CaAl2O4 (Cmcm)

CaAl2O4 was built from CaIn2O4 (Cmcm; itself a constructed crystal) by replacing In by Al.

How was it computed?
Our DFT code relaxed the cell in r2SCAN, with our DFT code's soft PAW datasets, plane waves to 500 eV, Gaussian smearing of 0.02 eV. That geometry also served for the hybrid HSE06 (our DFT code). A copy was also relaxed with PBEsol (our DFT code).

Computing times, on virtual CPUs of a shared AMD EPYC server
Method | k-points | One run
r2SCAN (our DFT code) | 8×8×3 | 38 s on 1 CPU
PBEsol (our DFT code) | 8×8×3 | 31 s on 1 CPU
TASK (VASP) | 8×8×3 | not given
HSE06 (our DFT code) | 5×5×2 | 48 s on 1 CPU
DSH (our DFT code) | 5×5×2 | 82 s on 1 CPU
HSE06+BSE (VASP) | 8×8×2 | not given
One run is the wall time to compute the 14-atom cell from scratch, at fixed geometry with those k-points, plus any analysis of its bands, orbitals and charges, which differs between methods. One run of DSH (our DFT code) leaves out the run for its permittivity. The time of a method with +BSE in its name includes its semilocal bands and screening, but not the run whose gap it borrows.

Where are the atoms?
The crystal is orthorhombic (Cmcm). Its primitive cell in fractional coordinates:
a, b, c = 4.97, 4.97, 9.613 Å; α, β, γ = 90°, 90°, 145.96°
O 0 0 0
O 0 0 0.5
O 0.5722 0.4278 0.25
O 0.4278 0.5722 0.75
O 0.7331 0.2669 0.6026
O 0.2669 0.7331 0.3974
O 0.2669 0.7331 0.1026
O 0.7331 0.2669 0.8974
Ca 0.8918 0.1082 0.25
Ca 0.1082 0.8918 0.75
Al 0.6394 0.3606 0.0712
Al 0.3606 0.6394 0.9288
Al 0.3606 0.6394 0.5712
Al 0.6394 0.3606 0.4288

What is known of its stability?
At 0 K, r2SCAN finds no imaginary vibration at the zone centre, though the machine-learned potential MACE-MPA-0 finds it unstable, with imaginary vibration at the zone centre (down to 57i cm⁻¹).

What does the calculation predict?
Property | r2SCAN | HSE06 | PBEsol
Band gap (eV) | 5.35 | 6.27 | 4.39
Formation energy (eV/atom) | −3.238 | n/a | −3.049
Volume per atom (Å³) | 9.49 | n/a | 9.48
Mean static permittivity | 29.7 | n/a | 21.1

In r2SCAN the gap is direct; the valence edge is mainly O p; the conduction edge is mainly O s and Al s. The hybrid DSH in our DFT code disagrees on the band gap, giving 7.92 eV. Excitons were added by the Bethe-Salpeter equation (HSE06+BSE, in VASP), on r2SCAN bands moved rigidly to the gap of HSE06. The equation's k-mesh and limited bands can put its refractive index 5% off, or 10% near the absorption edge. HSE06's gap is often 1 to 3 eV too narrow in a wide-gap crystal, and about 1 eV in a thin film, which puts the excitons too low by as much, and an index up to 15% too high. In HSE06+BSE, the mean refractive index at 589 nm is 1.85.

What has been measured?
A sample of this composition has been made, with a cell that fits P21/m (Lazic et al., 2006).